Relaxed structures: YSO

One point defect at a time was put into YSO: Y vacancy; Cu interstitial. The perfect cell has 36 atoms. Its lattice was held, and the atoms relaxed.

YSO (Cmce), relaxed in r2SCAN+D3(BJ)-ATM:
{"group": "Cmce", "cell": {"a": 12.364, "b": 5.652, "c": 5.644}, "sites": [["O", "8e", 0.25, 0.2422, 0.75], ["S", "8f", 0, 0.1303, 0.3691], ["Y", "8d", 0.1642, 0, 0]]}

A neutral Y vacancy in YSO (Cmce), 36-atom cell, relaxed in r2SCAN:
{"group": "C2", "cell": {"a": 12.659, "b": 12.415, "c": 8.01, "beta": 108.36}, "sites": [["O", "4c", 0.0015, 0.7415, 0.7307], ["O", "4c", 0.0029, 0.246, 0.7556], ["O", "4c", 0.16, 0.2542, 0.5745], ["O", "4c", 0.1638, 0.2504, 0.0885], ["O", "4c", 0.171, 0.7571, 0.5823], ["O", "4c", 0.1874, 0.7383, 0.0946], ["S", "4c", 0.0002, 0.4969, 0.3719], ["S", "4c", 0.0821, 0.9976, 0.2939], ["S", "4c", 0.0856, 0.5012, 0.0428], ["S", "4c", 0.1685, 0.9966, 0.9648], ["S", "4c", 0.1688, 0.003, 0.71], ["S", "4c", 0.2479, 0.5039, 0.6215], ["Y", "2a", 0, 0.163, 0], ["Y", "2b", 0, 0.168, 0.5], ["Y", "2b", 0, 0.8315, 0.5], ["Y", "4c", 0.162, 0.6761, 0.326], ["Y", "4c", 0.1634, 0.6743, 0.8364], ["Y", "4c", 0.1644, 0.3331, 0.3314], ["Y", "4c", 0.1658, 0.3305, 0.8346]]}

A neutral Y vacancy in YSO (Cmce), 36-atom cell, relaxed in PBEsol (doubtful: it relaxed to a cell whose proportions differ from the given one's by over 8%):
{"group": "C2", "cell": {"a": 12.522, "b": 12.324, "c": 7.923, "beta": 108.37}, "sites": [["O", "4c", 0.0013, 0.742, 0.7317], ["O", "4c", 0.0027, 0.2464, 0.755], ["O", "4c", 0.1605, 0.254, 0.5751], ["O", "4c", 0.1638, 0.2505, 0.0881], ["O", "4c", 0.171, 0.7569, 0.5827], ["O", "4c", 0.1861, 0.7386, 0.0937], ["S", "4c", 0.0002, 0.4977, 0.3697], ["S", "4c", 0.0802, 0.9974, 0.2918], ["S", "4c", 0.0871, 0.5012, 0.0435], ["S", "4c", 0.1684, 0.9967, 0.9677], ["S", "4c", 0.1687, 0.0029, 0.7081], ["S", "4c", 0.2467, 0.5037, 0.6216], ["Y", "2a", 0, 0.1628, 0], ["Y", "2b", 0, 0.1671, 0.5], ["Y", "2b", 0, 0.8321, 0.5], ["Y", "4c", 0.1624, 0.6748, 0.3268], ["Y", "4c", 0.1635, 0.6731, 0.8359], ["Y", "4c", 0.1644, 0.334, 0.3313], ["Y", "4c", 0.1663, 0.3311, 0.8346]]}

A neutral Y vacancy in YSO (Cmce), 36-atom cell, relaxed in r2SCAN+D3(BJ)-ATM:
{"group": "C2", "cell": {"a": 12.624, "b": 12.364, "c": 7.988, "beta": 108.36}, "sites": [["O", "4c", 0.0016, 0.742, 0.7316], ["O", "4c", 0.0028, 0.2461, 0.7555], ["O", "4c", 0.1602, 0.2541, 0.5746], ["O", "4c", 0.1639, 0.2504, 0.0884], ["O", "4c", 0.1708, 0.757, 0.5822], ["O", "4c", 0.187, 0.7386, 0.0944], ["S", "4c", 0.0002, 0.4972, 0.3717], ["S", "4c", 0.0818, 0.9971, 0.293], ["S", "4c", 0.0858, 0.5012, 0.043], ["S", "4c", 0.168, 0.9961, 0.9649], ["S", "4c", 0.1686, 0.0029, 0.7097], ["S", "4c", 0.2479, 0.5039, 0.6219], ["Y", "2a", 0, 0.1626, 0], ["Y", "2b", 0, 0.1676, 0.5], ["Y", "2b", 0, 0.832, 0.5], ["Y", "4c", 0.1619, 0.6758, 0.326], ["Y", "4c", 0.1633, 0.6739, 0.8364], ["Y", "4c", 0.1645, 0.3334, 0.3314], ["Y", "4c", 0.1659, 0.3309, 0.8346]]}

A neutral Cu interstitial in YSO (Cmce), 36-atom cell, spin-polarized, relaxed in r2SCAN:
37
Lattice="0 -5.6678 -5.6594 -6.2076 2.8339 -5.6594 6.2076 2.8339 -5.6594" pbc="T T T"
S -0.007 -0.738 -14.904
S -0.019 0.722 -13.409
O -3.092 -1.374 -12.736
O 3.059 -1.364 -12.734
S -0.008 3.598 -12.082
S -0.025 -2.095 -12.022
Y 4.17 -2.801 -11.272
Y -2.052 0 -11.319
Y 2.003 0 -11.319
S -0.025 2.095 -10.616
O -3.122 -1.469 -9.907
O 3.061 -1.465 -9.899
O -3.092 1.374 -9.901
O 3.059 1.364 -9.904
S -0.019 -0.722 -9.228
Y 2.002 -2.855 -8.472
Y -2.049 -2.783 -8.454
Y 4.159 -0.051 -8.524
Y -4.205 0.021 -8.507
Y -2.058 2.834 -8.489
Y 1.879 2.834 -8.489
S -0.007 0.738 -7.734
O 3.16 1.539 -7.152
O -3.147 -1.369 -7.079
O 3.086 -1.365 -7.072
O -3.099 1.459 -7.062
S -0.028 -2.1 -6.409
Y -2.038 -0.033 -5.706
Y 2.037 0.004 -5.652
Y -4.171 2.83 -5.666
S -0.028 -3.568 -4.91
S -0.008 2.069 -4.896
O 3.108 1.375 -4.257
O -3.047 1.295 -4.167
S 0.102 -0.919 -3.805
Cu -1.594 0 -2.83
S 0.102 0.919 -1.855

A neutral Cu interstitial in YSO (Cmce), 36-atom cell, spin-polarized, relaxed in PBEsol (doubtful: it relaxed to a cell whose proportions differ from the given one's by over 8%):
37
Lattice="0 -5.6057 -5.5986 -6.1619 2.8029 -5.5986 6.1619 2.8029 -5.5986" pbc="T T T"
S -0.008 -0.736 -14.765
S -0.018 0.723 -13.249
O -3.075 -1.366 -12.599
O 3.032 -1.357 -12.601
S -0.009 3.581 -11.963
S -0.028 -2.055 -11.896
Y 4.148 -2.769 -11.152
Y -2.033 0 -11.197
Y 1.98 0 -11.197
S -0.028 2.055 -10.498
O -3.096 -1.447 -9.797
O 3.04 -1.441 -9.795
O -3.075 1.366 -9.795
O 3.032 1.357 -9.794
S -0.018 -0.723 -9.145
Y -2.023 -2.753 -8.364
Y 1.985 -2.822 -8.385
Y -4.177 0.019 -8.411
Y 4.139 -0.05 -8.432
Y -2.034 2.803 -8.398
Y 1.853 2.803 -8.398
S -0.008 0.736 -7.629
O 3.135 1.514 -7.072
O -3.122 -1.361 -7.001
O 3.066 -1.356 -6.999
O -3.075 1.436 -6.987
S -0.014 -2.063 -6.35
Y -2.013 -0.034 -5.643
Y 2.02 0.009 -5.597
Y -4.142 2.794 -5.6
S -0.014 -3.542 -4.847
S -0.009 2.025 -4.833
O 3.087 1.367 -4.21
O -3.027 1.289 -4.125
S 0.096 -0.915 -3.771
Cu -1.601 0 -2.799
S 0.096 0.915 -1.828

A neutral Cu interstitial in YSO (Cmce), 36-atom cell, spin-polarized, relaxed in r2SCAN+D3(BJ)-ATM:
37
Lattice="0 -5.6522 -5.644 -6.1818 2.8261 -5.644 6.1818 2.8261 -5.644" pbc="T T T"
S -0.007 -0.735 -14.863
S -0.018 0.722 -13.37
O -3.079 -1.37 -12.701
O 3.045 -1.362 -12.7
S -0.026 -2.09 -11.991
S -0.008 3.591 -12.049
Y -2.04 0 -11.288
Y 1.991 0 -11.288
Y 4.156 -2.793 -11.242
S -0.026 2.09 -10.585
O -3.107 -1.464 -9.879
O 3.049 -1.46 -9.873
O -3.079 1.37 -9.875
O 3.045 1.362 -9.875
S -0.018 -0.722 -9.206
Y 4.147 -0.05 -8.501
Y -4.189 0.021 -8.483
Y -2.047 2.826 -8.466
Y 1.864 2.826 -8.466
Y -2.035 -2.776 -8.431
Y 1.992 -2.847 -8.449
S -0.007 0.735 -7.713
O -3.133 -1.366 -7.059
O 3.075 -1.362 -7.053
O 3.146 1.533 -7.131
O -3.086 1.454 -7.042
S -0.025 -2.092 -6.392
Y -2.025 -0.033 -5.69
Y 2.027 0.005 -5.639
Y -4.155 2.822 -5.649
S -0.025 -3.56 -4.896
S -0.008 2.061 -4.883
O -3.036 1.293 -4.157
O 3.096 1.372 -4.246
S 0.101 -0.917 -3.791
Cu -1.598 0 -2.822
S 0.101 0.917 -1.853
